Relaxed structures: Rb2CuAuC4

Hydrostatic pressure was applied to Rb2CuAuC4. The atoms and the lattice relaxed at each pressure.

Rb2CuAuC4 (Pmmm), relaxed in PBEsol (our DFT code):
{"group": "Pmmm", "cell": {"a": 4.884, "b": 5.149, "c": 8.083}, "sites": [["Au", "1f", 0.5, 0.5, 0], ["C", "2l", 0.1283, 0.5, 0.5], ["C", "2o", 0.5, 0.121, 0], ["Cu", "1h", 0.5, 0.5, 0.5], ["Rb", "2q", 0, 0, 0.254]]}

Rb2CuAuC4 (Pmmm), relaxed in r2SCAN (our DFT code):
{"group": "Pmmm", "cell": {"a": 4.892, "b": 5.165, "c": 8.165}, "sites": [["Au", "1f", 0.5, 0.5, 0], ["C", "2l", 0.1274, 0.5, 0.5], ["C", "2o", 0.5, 0.1199, 0], ["Cu", "1h", 0.5, 0.5, 0.5], ["Rb", "2q", 0, 0, 0.2542]]}

Rb2CuAuC4 (Pmmm), relaxed in LDA (VASP) (doubtful: it relaxed to a cell whose proportions differ from the given one's by over 8%):
{"group": "Pmmm", "cell": {"a": 4.852, "b": 5.121, "c": 7.548}, "sites": [["Au", "1f", 0.5, 0.5, 0], ["C", "2l", 0.1286, 0.5, 0.5], ["C", "2o", 0.5, 0.1211, 0], ["Cu", "1h", 0.5, 0.5, 0.5], ["Rb", "2q", 0, 0, 0.2549]]}

Rb2CuAuC4 (Pmmm), at 0.5 GPa, relaxed in HSE06 (our DFT code):
{"group": "Pmmm", "cell": {"a": 4.928, "b": 5.168, "c": 8.199}, "sites": [["Au", "1f", 0.5, 0.5, 0], ["C", "2l", 0.1258, 0.5, 0.5], ["C", "2o", 0.5, 0.1193, 0], ["Cu", "1h", 0.5, 0.5, 0.5], ["Rb", "2q", 0, 0, 0.254]]}

Rb2CuAuC4 (Pmmm), at 0.5 GPa, relaxed in PBEsol (our DFT code):
{"group": "Pmmm", "cell": {"a": 4.878, "b": 5.142, "c": 7.827}, "sites": [["Au", "1f", 0.5, 0.5, 0], ["C", "2l", 0.1284, 0.5, 0.5], ["C", "2o", 0.5, 0.121, 0], ["Cu", "1h", 0.5, 0.5, 0.5], ["Rb", "2q", 0, 0, 0.2545]]}

Rb2CuAuC4 (Pmmm), at 0.5 GPa, relaxed in r2SCAN (our DFT code):
{"group": "Pmmm", "cell": {"a": 4.886, "b": 5.158, "c": 7.93}, "sites": [["Au", "1f", 0.5, 0.5, 0], ["C", "2l", 0.1275, 0.5, 0.5], ["C", "2o", 0.5, 0.1199, 0], ["Cu", "1h", 0.5, 0.5, 0.5], ["Rb", "2q", 0, 0, 0.2548]]}

Rb2CuAuC4 (Pmmm), at 0.5 GPa, relaxed in LDA (VASP) (doubtful: it relaxed to a cell whose proportions differ from the given one's by over 8%):
{"group": "Pmmm", "cell": {"a": 4.848, "b": 5.117, "c": 7.319}, "sites": [["Au", "1f", 0.5, 0.5, 0], ["C", "2l", 0.1286, 0.5, 0.5], ["C", "2o", 0.5, 0.1211, 0], ["Cu", "1h", 0.5, 0.5, 0.5], ["Rb", "2q", 0, 0, 0.2554]]}

Rb2CuAuC4 (Pmmm), at 1 GPa, relaxed in HSE06 (our DFT code):
{"group": "Pmmm", "cell": {"a": 4.919, "b": 5.161, "c": 7.981}, "sites": [["Au", "1f", 0.5, 0.5, 0], ["C", "2l", 0.1259, 0.5, 0.5], ["C", "2o", 0.5, 0.1193, 0], ["Cu", "1h", 0.5, 0.5, 0.5], ["Rb", "2q", 0, 0, 0.2544]]}

Rb2CuAuC4 (Pmmm), at 1 GPa, relaxed in PBEsol (our DFT code):
{"group": "Pmmm", "cell": {"a": 4.873, "b": 5.137, "c": 7.596}, "sites": [["Au", "1f", 0.5, 0.5, 0], ["C", "2l", 0.1284, 0.5, 0.5], ["C", "2o", 0.5, 0.1211, 0], ["Cu", "1h", 0.5, 0.5, 0.5], ["Rb", "2q", 0, 0, 0.255]]}

Rb2CuAuC4 (Pmmm), at 1 GPa, relaxed in r2SCAN (our DFT code):
{"group": "Pmmm", "cell": {"a": 4.88, "b": 5.153, "c": 7.718}, "sites": [["Au", "1f", 0.5, 0.5, 0], ["C", "2l", 0.1275, 0.5, 0.5], ["C", "2o", 0.5, 0.12, 0], ["Cu", "1h", 0.5, 0.5, 0.5], ["Rb", "2q", 0, 0, 0.2552]]}

Rb2CuAuC4 (Pmmm), at 1 GPa, relaxed in LDA (VASP) (doubtful: it relaxed to a cell whose proportions differ from the given one's by over 8%):
{"group": "Pmmm", "cell": {"a": 4.845, "b": 5.113, "c": 7.121}, "sites": [["Au", "1f", 0.5, 0.5, 0], ["C", "2l", 0.1286, 0.5, 0.5], ["C", "2o", 0.5, 0.1211, 0], ["Cu", "1h", 0.5, 0.5, 0.5], ["Rb", "2q", 0, 0, 0.2556]]}

Rb2CuAuC4 (Pmmm), at 1.5 GPa, relaxed in HSE06 (our DFT code):
{"group": "Pmmm", "cell": {"a": 4.912, "b": 5.155, "c": 7.782}, "sites": [["Au", "1f", 0.5, 0.5, 0], ["C", "2l", 0.126, 0.5, 0.5], ["C", "2o", 0.5, 0.1194, 0], ["Cu", "1h", 0.5, 0.5, 0.5], ["Rb", "2q", 0, 0, 0.2547]]}

Rb2CuAuC4 (Pmmm), at 1.5 GPa, relaxed in PBEsol (our DFT code):
{"group": "Pmmm", "cell": {"a": 4.868, "b": 5.133, "c": 7.387}, "sites": [["Au", "1f", 0.5, 0.5, 0], ["C", "2l", 0.1285, 0.5, 0.5], ["C", "2o", 0.5, 0.1211, 0], ["Cu", "1h", 0.5, 0.5, 0.5], ["Rb", "2q", 0, 0, 0.2553]]}

Rb2CuAuC4 (Pmmm), at 1.5 GPa, relaxed in r2SCAN (our DFT code):
{"group": "Pmmm", "cell": {"a": 4.876, "b": 5.148, "c": 7.526}, "sites": [["Au", "1f", 0.5, 0.5, 0], ["C", "2l", 0.1276, 0.5, 0.5], ["C", "2o", 0.5, 0.12, 0], ["Cu", "1h", 0.5, 0.5, 0.5], ["Rb", "2q", 0, 0, 0.2556]]}

Rb2CuAuC4 (Pmmm), at 1.5 GPa, relaxed in LDA (VASP) (doubtful: it relaxed to a cell whose proportions differ from the given one's by over 8%):
{"group": "Pmmm", "cell": {"a": 4.843, "b": 5.11, "c": 6.948}, "sites": [["Au", "1f", 0.5, 0.5, 0], ["C", "2l", 0.1286, 0.5, 0.5], ["C", "2o", 0.5, 0.1211, 0], ["Cu", "1h", 0.5, 0.5, 0.5], ["Rb", "2q", 0, 0, 0.2557]]}
